Computed properties of CaPb4Se2S3 (C2/m)

CaPb4Se2S3 was modelled from CaPb4S5 (I4/m) by replacing 40% of the S by Se in an ordered pattern.

How was it computed?
Structure relaxed by r2SCAN in a DFT program. Also run on that structure: the hybrid HSE06. Relaxed separately: PBEsol.

Computing times, on virtual CPUs of a shared Intel Xeon server
Method | k-points | One run
r2SCAN | 5×5×5 | 2.8 min on 2 CPUs
PBEsol | 5×5×5 | 2.1 min on 1 CPU
HISS | 3×3×3 | 2.2 min on 2 CPUs
HSE06 | 3×3×3 | 1.9 min on 2 CPUs
One run is the wall time to compute the 10-atom cell from scratch, at fixed geometry with those k-points, plus any analysis of its bands, orbitals and charges, which differs between methods.

Spin-orbit coupling is left out of the properties listed below, though the crystal holds Pb. The formation energy's elemental references include the S8 molecule.

Where are the atoms?
The crystal is monoclinic (C2/m). Its primitive cell in extended XYZ format, in Å:
10
Lattice="-4.7493 4.7457 3.0104 4.7493 -4.7457 3.0104 4.7594 4.7558 -3.0104" pbc="T T T"
S 0 0 3.01
S 6.783 0.917 0
S -2.024 3.839 3.01
Se 0.946 2.792 0
Se 3.814 1.964 3.01
Ca 0 0 0
Pb 3.834 1.876 0
Pb 0.925 2.879 3.01
Pb 2.007 5.737 0
Pb 2.752 -0.982 3.01

Ca has 4 S at 2.87 to 3.01 and 2 Se at 2.95 Å.

What is known of its stability?
At 0 K, r2SCAN finds no imaginary vibration at the zone centre. Its r2SCAN energy of mixing from CaPb4S5 and CaPb4Se5 in the I4/m structure is +8 meV/atom.

What does the calculation predict?
Band gap (eV): r2SCAN gives 1.34, HSE06 gives 1.51, PBEsol gives 0.90
Formation energy (eV/atom): r2SCAN gives −1.020, PBEsol gives −0.859
Volume per atom (Å³): r2SCAN gives 27.20, PBEsol gives 26.26
Bulk modulus (GPa): PBEsol gives 57
Long-wavelength refractive index: r2SCAN gives 3.42
Shear modulus (GPa): PBEsol gives 31

In r2SCAN the gap is nearly direct; the valence edge is mainly Se p, S p and Pb s.